Relaxed structures: Ba5Ag2Sn

In Ba5Ag2Sn, one Ag atom in 8 was replaced by Zn, Pd or Pb. All runs used one cell of 32 atoms, in which the atoms and the lattice relaxed.

Ba5Ag2Sn (Fmmm), relaxed in r2SCAN:
{"group": "Fmmm", "cell": {"a": 12.795, "b": 12.821, "c": 16.038}, "sites": [["Ag", "8g", 0.1127, 0, 0.5], ["Ag", "8h", 0, 0.1125, 0], ["Ba", "8e", 0.25, 0.25, 0], ["Ba", "16m", 0, 0.1741, 0.3553], ["Ba", "16n", 0.1744, 0, 0.1446], ["Sn", "8f", 0.25, 0.25, 0.25]]}

Ba5Ag2Sn (Fmmm), relaxed in HSE06:
{"group": "Fmmm", "cell": {"a": 12.892, "b": 12.917, "c": 16.235}, "sites": [["Ag", "8g", 0.1132, 0, 0.5], ["Ag", "8h", 0, 0.113, 0], ["Ba", "8e", 0.25, 0.25, 0], ["Ba", "16m", 0, 0.1741, 0.3548], ["Ba", "16n", 0.1744, 0, 0.1451], ["Sn", "8f", 0.25, 0.25, 0.25]]}

Zn substituting for Ag in Ba5Ag2Sn (Fmmm), 1 in 8, relaxed in r2SCAN:
{"group": "Amm2", "cell": {"a": 12.796, "b": 16.102, "c": 12.777}, "sites": [["Ag", "2a", 0, 0, 0.1454], ["Ag", "2b", 0.5, 0, 0.6386], ["Ag", "2b", 0.5, 0, 0.8633], ["Ag", "4c", 0.1121, 0, 0.7483], ["Ag", "4c", 0.3886, 0, 0.2516], ["Ba", "4c", 0.2482, 0, 0.0001], ["Ba", "4c", 0.2496, 0, 0.4994], ["Ba", "4d", 0, 0.1441, 0.5723], ["Ba", "4d", 0, 0.145, 0.9233], ["Ba", "4e", 0.5, 0.144, 0.0758], ["Ba", "4e", 0.5, 0.1455, 0.4266], ["Ba", "8f", 0.1767, 0.1449, 0.2507], ["Ba", "8f", 0.3256, 0.1447, 0.7496], ["Sn", "8f", 0.2497, 0.2486, 0.9998], ["Zn", "2a", 0, 0, 0.3576]]}

Zn substituting for Ag in Ba5Ag2Sn (Fmmm), 1 in 8, relaxed in PBEsol:
{"group": "Amm2", "cell": {"a": 12.551, "b": 15.6, "c": 12.547}, "sites": [["Ag", "2a", 0, 0, 0.1419], ["Ag", "2b", 0.5, 0, 0.6358], ["Ag", "2b", 0.5, 0, 0.8654], ["Ag", "4c", 0.1148, 0, 0.749], ["Ag", "4c", 0.3856, 0, 0.2511], ["Ba", "4c", 0.2484, 0, 0.0002], ["Ba", "4c", 0.2492, 0, 0.4995], ["Ba", "4d", 0, 0.1445, 0.5767], ["Ba", "4d", 0, 0.1451, 0.9206], ["Ba", "4e", 0.5, 0.1439, 0.0784], ["Ba", "4e", 0.5, 0.145, 0.4234], ["Ba", "8f", 0.1728, 0.1449, 0.2501], ["Ba", "8f", 0.3284, 0.1445, 0.7496], ["Sn", "8f", 0.2498, 0.249, 0.9997], ["Zn", "2a", 0, 0, 0.3615]]}

Zn substituting for Ag in Ba5Ag2Sn (Fmmm), 1 in 8, relaxed in HSE06:
{"group": "Amm2", "cell": {"a": 12.897, "b": 16.325, "c": 12.856}, "sites": [["Ag", "2a", 0, 0, 0.144], ["Ag", "2b", 0.5, 0, 0.6378], ["Ag", "2b", 0.5, 0, 0.864], ["Ag", "4c", 0.1129, 0, 0.7482], ["Ag", "4c", 0.3878, 0, 0.2517], ["Ba", "4c", 0.2489, 0, 0.0001], ["Ba", "4c", 0.2501, 0, 0.4994], ["Ba", "4d", 0, 0.1446, 0.5724], ["Ba", "4d", 0, 0.1454, 0.9241], ["Ba", "4e", 0.5, 0.1448, 0.076], ["Ba", "4e", 0.5, 0.1464, 0.4265], ["Ba", "8f", 0.1766, 0.1458, 0.2505], ["Ba", "8f", 0.3259, 0.1455, 0.7496], ["Sn", "8f", 0.2497, 0.2484, 0.9999], ["Zn", "2a", 0, 0, 0.3574]]}

Pd substituting for Ag in Ba5Ag2Sn (Fmmm), 1 in 8, relaxed in r2SCAN:
{"group": "Amm2", "cell": {"a": 12.733, "b": 16.014, "c": 12.779}, "sites": [["Ag", "2a", 0, 0, 0.1382], ["Ag", "2b", 0.5, 0, 0.6373], ["Ag", "2b", 0.5, 0, 0.8629], ["Ag", "4c", 0.1129, 0, 0.7487], ["Ag", "4c", 0.3866, 0, 0.251], ["Ba", "4c", 0.2449, 0, 0.4971], ["Ba", "4c", 0.2509, 0, 0.0016], ["Ba", "4d", 0, 0.1419, 0.5676], ["Ba", "4d", 0, 0.1429, 0.9229], ["Ba", "4e", 0.5, 0.1439, 0.4255], ["Ba", "4e", 0.5, 0.1449, 0.0776], ["Ba", "8f", 0.169, 0.1417, 0.2542], ["Ba", "8f", 0.3236, 0.1446, 0.749], ["Pd", "2a", 0, 0, 0.3634], ["Sn", "8f", 0.249, 0.2491, 0.0004]]}

Pd substituting for Ag in Ba5Ag2Sn (Fmmm), 1 in 8, relaxed in PBEsol:
{"group": "Amm2", "cell": {"a": 12.509, "b": 15.572, "c": 12.523}, "sites": [["Ag", "2a", 0, 0, 0.1351], ["Ag", "2b", 0.5, 0, 0.6353], ["Ag", "2b", 0.5, 0, 0.8653], ["Ag", "4c", 0.1151, 0, 0.7483], ["Ag", "4c", 0.3846, 0, 0.2512], ["Ba", "4c", 0.2454, 0, 0.4975], ["Ba", "4c", 0.2504, 0, 0.0015], ["Ba", "4d", 0, 0.1414, 0.5688], ["Ba", "4d", 0, 0.1426, 0.9203], ["Ba", "4e", 0.5, 0.1439, 0.4235], ["Ba", "4e", 0.5, 0.1443, 0.08], ["Ba", "8f", 0.167, 0.1417, 0.2547], ["Ba", "8f", 0.3267, 0.1444, 0.749], ["Pd", "2a", 0, 0, 0.3648], ["Sn", "8f", 0.2492, 0.2489, 0.0007]]}

Pd substituting for Ag in Ba5Ag2Sn (Fmmm), 1 in 8, relaxed in HSE06:
{"group": "Amm2", "cell": {"a": 12.819, "b": 16.224, "c": 12.871}, "sites": [["Ag", "2a", 0, 0, 0.1383], ["Ag", "2b", 0.5, 0, 0.6365], ["Ag", "2b", 0.5, 0, 0.8631], ["Ag", "4c", 0.1133, 0, 0.7491], ["Ag", "4c", 0.3863, 0, 0.2507], ["Ba", "4c", 0.245, 0, 0.4973], ["Ba", "4c", 0.2508, 0, 0.0012], ["Ba", "4d", 0, 0.1423, 0.5676], ["Ba", "4d", 0, 0.1435, 0.9237], ["Ba", "4e", 0.5, 0.1444, 0.4256], ["Ba", "4e", 0.5, 0.1453, 0.0768], ["Ba", "8f", 0.1691, 0.1416, 0.2544], ["Ba", "8f", 0.3235, 0.1452, 0.7488], ["Pd", "2a", 0, 0, 0.3649], ["Sn", "8f", 0.2488, 0.2492, 0.0001]]}

Pb substituting for Ag in Ba5Ag2Sn (Fmmm), 1 in 8, relaxed in r2SCAN:
{"group": "Amm2", "cell": {"a": 12.747, "b": 16.144, "c": 12.928}, "sites": [["Ag", "2a", 0, 0, 0.1288], ["Ag", "2b", 0.5, 0, 0.6416], ["Ag", "2b", 0.5, 0, 0.863], ["Ag", "4c", 0.1133, 0, 0.7495], ["Ag", "4c", 0.3887, 0, 0.2503], ["Ba", "4c", 0.2484, 0, 0.4988], ["Ba", "4c", 0.2493, 0, 0.9973], ["Ba", "4d", 0, 0.1454, 0.9243], ["Ba", "4d", 0, 0.1468, 0.5781], ["Ba", "4e", 0.5, 0.1443, 0.0755], ["Ba", "4e", 0.5, 0.1458, 0.4252], ["Ba", "8f", 0.1741, 0.1419, 0.25], ["Ba", "8f", 0.325, 0.1454, 0.7503], ["Pb", "2a", 0, 0, 0.3724], ["Sn", "8f", 0.2497, 0.2493, 0.9987]]}

Pb substituting for Ag in Ba5Ag2Sn (Fmmm), 1 in 8, relaxed in PBEsol:
{"group": "Amm2", "cell": {"a": 12.531, "b": 15.662, "c": 12.663}, "sites": [["Ag", "2a", 0, 0, 0.1287], ["Ag", "2b", 0.5, 0, 0.6384], ["Ag", "2b", 0.5, 0, 0.8651], ["Ag", "4c", 0.1152, 0, 0.7499], ["Ag", "4c", 0.3864, 0, 0.2503], ["Ba", "4c", 0.248, 0, 0.9976], ["Ba", "4c", 0.2489, 0, 0.4994], ["Ba", "4d", 0, 0.1462, 0.9217], ["Ba", "4d", 0, 0.1475, 0.5821], ["Ba", "4e", 0.5, 0.1436, 0.0777], ["Ba", "4e", 0.5, 0.1455, 0.4228], ["Ba", "8f", 0.1735, 0.1431, 0.2487], ["Ba", "8f", 0.3281, 0.1449, 0.7506], ["Pb", "2a", 0, 0, 0.3733], ["Sn", "8f", 0.2497, 0.2497, 0.9987]]}

Pb substituting for Ag in Ba5Ag2Sn (Fmmm), 1 in 8, relaxed in HSE06:
{"group": "Amm2", "cell": {"a": 12.832, "b": 16.372, "c": 12.983}, "sites": [["Ag", "2a", 0, 0, 0.13], ["Ag", "2b", 0.5, 0, 0.641], ["Ag", "2b", 0.5, 0, 0.8644], ["Ag", "4c", 0.114, 0, 0.7489], ["Ag", "4c", 0.3878, 0, 0.2505], ["Ba", "4c", 0.2469, 0, 0.4974], ["Ba", "4c", 0.2492, 0, 0.9984], ["Ba", "4d", 0, 0.1459, 0.924], ["Ba", "4d", 0, 0.1472, 0.5764], ["Ba", "4e", 0.5, 0.1451, 0.076], ["Ba", "4e", 0.5, 0.1468, 0.4252], ["Ba", "8f", 0.1728, 0.1429, 0.2508], ["Ba", "8f", 0.3249, 0.1462, 0.7501], ["Pb", "2a", 0, 0, 0.3718], ["Sn", "8f", 0.2493, 0.2493, 0.9988]]}
